Computed properties of Ba6SnPbO2 (Fm-3m)

This crystal was derived from Ca3PbO (Pm-3m) by replacing 50% of the Pb by Sn in an ordered pattern, then replacing Ca by Ba.

How was it computed?
VASP relaxed the cell in PBE, with PBE PAW potentials (O, Sn_d, Ba_sv, Pb_d), a 520 eV cutoff, Gaussian smearing of 0.1 eV. That geometry also served for the hybrid PBE0 (VASP). A copy was also relaxed with the machine-learned potential SevenNet-0.

Computing times, on virtual CPUs of a shared server
Method | k-points | One run
PBE (VASP) | 5×5×5 | 4.2 min on 1 CPU
r2SCAN (VASP) | 5×5×5 | 8.4 min on 2 CPUs
PBE0 (VASP) | 3×3×3 | 5.9 min on 12 CPUs
SevenNet-0 | n/a | under 1 s on 1 CPU
One run is the wall time to compute the 10-atom cell from scratch, at fixed geometry with those k-points, plus any analysis of its bands, orbitals and charges, which differs between methods.

Spin-orbit coupling is left out of the properties listed below, though the crystal holds Pb.

What does the calculation predict?
Band gap (eV): PBE gives 0.00, PBE0 gives 0.49
Formation energy (eV/atom): PBE gives −1.375, SevenNet-0 gives −1.455
Volume per atom (Å³): PBE gives 33.98, SevenNet-0 gives 33.99
Bulk modulus (GPa): PBE gives 36, SevenNet-0 gives 42
Shear modulus (GPa): PBE gives 26, SevenNet-0 gives 16
Debye temperature from elasticity (K): PBE gives 214, SevenNet-0 gives 171
Highest TO phonon at Γ (cm⁻¹): SevenNet-0 gives 274

It has no band gap in PBE. In Quantum ESPRESSO, PBE gives a volume per atom of 33.26 Å³.

What is known of its stability?
At 0 K, local-orbital PBE in the program CP2K finds a vibration that is very soft or unstable.

Where are the atoms?
The crystal is cubic (Fm-3m). Its primitive cell in POSCAR format:
Ba6SnPbO2
1.0
5.5387 0 5.5387
0 5.5387 5.5387
0 -5.5387 5.5387
O Ba Sn Pb
2 6 1 1
Direct
0.5 0.25 0.75
0.5 0.75 0.25
0.5 0 0
0.5 0.5 0.5
0 0.5 0
0 0 0.5
0.5 0 0.5
0.5 0.5 0
0 0 0
0 0.5 0.5